Relaxed structures: ZnZrN2

In ZnZrN2, a fraction x of the Zr atoms was replaced by Ti. Every composition used one cell of 12 atoms with 3 of these sites, and the atoms and the lattice relaxed.

ZnZrN2 (P3m1), relaxed in r2SCAN+D3(BJ)-ATM:
{"group": "P3m1", "cell": {"a": 3.272, "c": 5.261}, "sites": [["N", "1a", 0, 0, 0.6333], ["N", "1c", "2/3", "1/3", 0.1892], ["Zn", "1a", 0, 0, 0.9999], ["Zr", "1b", "1/3", "2/3", 0.4477]]}

Zn3Zr2TiN6 (P31m), relaxed in PBEsol:
{"group": "P31m", "cell": {"a": 5.541, "c": 5.219}, "sites": [["N", "3c", 0, 0.3162, 0.3694], ["N", "3c", 0, 0.6686, 0.8085], ["Ti", "1a", 0, 0, 0.5357], ["Zn", "3c", 0, 0.3242, 0.0002], ["Zr", "2b", "1/3", "2/3", 0.5598]]}

Zn3Zr2TiN6 (P31m), relaxed in r2SCAN+D3(BJ)-ATM:
{"group": "P31m", "cell": {"a": 5.556, "c": 5.24}, "sites": [["N", "3c", 0, 0.3319, 0.1912], ["N", "3c", 0, 0.6841, 0.6306], ["Ti", "1a", 0, 0, 0.4662], ["Zn", "3c", 0, 0.6767, 0.9992], ["Zr", "2b", "1/3", "2/3", 0.4406]]}

Zn3ZrTi2N6 (P31m), relaxed in PBEsol:
{"group": "P31m", "cell": {"a": 5.415, "c": 5.191}, "sites": [["N", "3c", 0, 0.3538, 0.3724], ["N", "3c", 0, 0.6631, 0.8042], ["Ti", "2b", "1/3", "2/3", 0.5499], ["Zn", "3c", 0, 0.3378, 0.0016], ["Zr", "1a", 0, 0, 0.5554]]}

ZnTiN2 (P3m1), relaxed in r2SCAN+D3(BJ)-ATM:
{"group": "P3m1", "cell": {"a": 3.058, "c": 5.189}, "sites": [["N", "1a", 0, 0, 0.6255], ["N", "1b", "1/3", "2/3", 0.2011], ["Ti", "1c", "2/3", "1/3", 0.4474], ["Zn", "1a", 0, 0, 0.9962]]}
